Relaxed structures: MnPdP

One point defect at a time was put into MnPdP: Mn vacancy; H interstitial. The perfect cell has 27 atoms. Its lattice was held, and the atoms relaxed.

MnPdP (P-62m), spin-polarized, relaxed in PBEsol (our DFT code):
{"group": "P-62m", "cell": {"a": 5.995, "c": 3.635}, "sites": [["Mn", "3g", 0, 0.7454, 0.5], ["P", "1a", 0, 0, 0], ["P", "2d", "1/3", "2/3", 0.5], ["Pd", "3f", 0, 0.4013, 0]]}

A neutral Mn vacancy in MnPdP (P-62m), 27-atom cell, spin-polarized, relaxed in PBEsol (our DFT code):
26
Lattice="-2.9975 -5.1918 -3.6347 -2.9975 5.1918 -3.6347 5.995 0 -3.6347" pbc="T T T"
P -0.025 0.044 -9.099
Mn 0.751 -1.3 -7.254
Mn -1.531 -0.021 -7.279
Mn 0.784 1.315 -7.279
P -3.02 1.677 -7.293
P 0.058 3.454 -7.293
Pd -3.599 -0.037 -5.454
Pd -1.236 2.142 -5.529
Pd 1.832 3.099 -5.454
Pd 1.765 -3.057 -5.387
Pd -1.098 -2.067 -5.39
Pd 2.339 -0.082 -5.39
P -0.038 0.066 -5.415
Mn -2.234 -3.856 -3.643
P -2.972 -1.721 -3.606
Mn -1.524 0.025 -3.62
Mn 4.457 0.007 -3.643
Mn 0.74 1.332 -3.62
P -2.975 1.723 -3.64
P 2.976 1.714 -3.606
P -0.005 3.438 -3.64
Mn -2.248 3.894 -3.631
Pd -1.049 -2.103 -1.886
Pd 2.346 -0.143 -1.886
P -0.025 0.044 -1.839
Pd -1.224 2.121 -1.803

A neutral Mn vacancy in MnPdP (P-62m), 27-atom cell, spin-polarized, relaxed in r2SCAN (VASP) (doubtful):
26
Lattice="-3.0862 -5.3454 -3.7323 -3.0862 5.3454 -3.7323 6.1724 0 -3.7323" pbc="T T T"
P -0.048 0.084 -9.32
Mn 0.772 -1.336 -7.478
Mn -1.632 0.015 -7.424
Mn 0.803 1.42 -7.424
Pd -1.266 2.193 -5.655
Pd 1.837 -3.182 -5.556
Pd -3.785 -0.001 -5.59
P -0.026 0.045 -5.574
Pd 1.894 3.277 -5.59
Pd -1.051 -2.148 -5.54
Pd 2.385 -0.164 -5.54
Mn -2.296 -3.982 -3.769
Mn 4.596 -0.003 -3.769
P -0.027 -3.551 -3.738
P -3.074 -1.801 -3.746
P 3.088 -1.752 -3.738
Mn -1.572 -0.02 -3.725
Mn 0.803 1.352 -3.725
P -3.069 1.791 -3.736
P 3.097 1.762 -3.746
P -0.016 3.553 -3.736
Mn -2.313 4.006 -3.698
Pd -1.051 -2.17 -1.932
Pd 2.405 -0.175 -1.932
P -0.003 0.004 -1.887
Pd -1.237 2.143 -1.867

A neutral H interstitial in MnPdP (P-62m), 27-atom cell, spin-polarized, relaxed in PBEsol (our DFT code):
28
Lattice="-2.9975 -5.1918 -3.6347 -2.9975 5.1918 -3.6347 5.995 0 -3.6347" pbc="T T T"
P 0.024 -0.08 -9.021
H 1.06 1.701 -9.011
Mn 0.854 1.355 -7.307
P 0.048 -3.463 -7.216
P -2.916 -1.752 -7.216
P 3.045 -1.712 -7.188
Mn 0.813 -1.327 -7.201
Mn -1.45 -0.021 -7.2
P -2.898 1.721 -7.188
P 0.061 3.482 -7.205
Pd 1.736 -3.139 -5.386
Pd -1.139 -2.098 -5.361
Pd -3.481 -0.13 -5.387
P 0.073 0.002 -5.41
Pd 2.471 0.024 -5.412
Pd -1.107 2.09 -5.412
Pd 1.838 3.059 -5.41
Mn 0.845 -1.305 -3.578
Mn -1.446 0.018 -3.581
Mn 4.537 0.006 -3.566
Mn 0.826 1.306 -3.57
P -2.903 1.732 -3.571
Mn -2.158 3.87 -3.568
Mn -2.139 -3.828 -3.47
Pd -1.071 -1.97 -1.761
Pd 2.477 0.021 -1.732
P 0.116 0.077 -1.728
Pd -1.114 2.093 -1.732
